Orthorhombic Ca4TiRuO8 from first principles

This crystal was modelled from Sr2TiO4 (I4/mmm) by replacing 50% of the Ti by Ru in an ordered pattern, then replacing Sr by Ca.

The geometry is from r2SCAN (VASP, 520 eV cutoff) under symmetry constraints. Values from PBEsol (VASP) and the machine-learned potential MACE-MPA-0 follow a separate relaxation.

Computing times, on virtual CPUs of a shared Intel Xeon server
Method | k-points | One run
r2SCAN (VASP) | 6×6×6 | 3.3 min on 12 CPUs
PBEsol (VASP) | 6×6×6 | 2.9 min on 6 CPUs
r2SCAN-L (VASP) | 6×6×6 | 5.4 min on 6 CPUs
HSE06 (VASP) | 3×3×3 | 18 min on 16 CPUs
MACE-MPA-0 | n/a | under 1 s on 1 CPU
One run is the wall time to compute the 14-atom cell from scratch, at fixed geometry with those k-points, plus any analysis of its bands, orbitals and charges, which differs between methods.

A machine-learned potential finds that this structure, once disturbed, distorts and gains at least 24 meV per atom. r2SCAN often misses the gap of magnetic compounds like this one. The density of states is a broadened average over interpolated bands, and can be 20% or more from the value at the Fermi level itself. The spins were started parallel, and another order may lie lower.

Orthorhombic, Cmmm (No. 65), with a = 5.455 Å, b = 11.824 Å, c = 5.461 Å
O 8o (0.253, 0, 0.253), 4i (0, 0.1665, 0), 4j (0, 0.3331, 1/2)
Ru 2a (0, 0, 0)
Ti 2c (0, 1/2, 1/2)
Ca 4i (0, 0.3570, 0), 4j (0, 0.1442, 1/2)

Property | r2SCAN | PBEsol | MACE-MPA-0
Formation energy (eV/atom) | −2.879 | −2.696 | −2.719
Spin moment per atom (μB) | 0.14 | 0.14 | n/a
Volume per atom (Å³) | 12.58 | 12.33 | 12.82
Density of states within 0.4 eV of E_F (states/eV per atom) | 0.20 | 0.26 | n/a

It has no band gap in r2SCAN, and the states at the Fermi level are mainly Ru d and O p. PBEsol+DMFT in the program w2dynamics has no result, as its self-consistent loop didn't settle.

At 0 K, MACE-MPA-0 finds it unstable, with imaginary vibration at the zone centre (down to 146i cm⁻¹).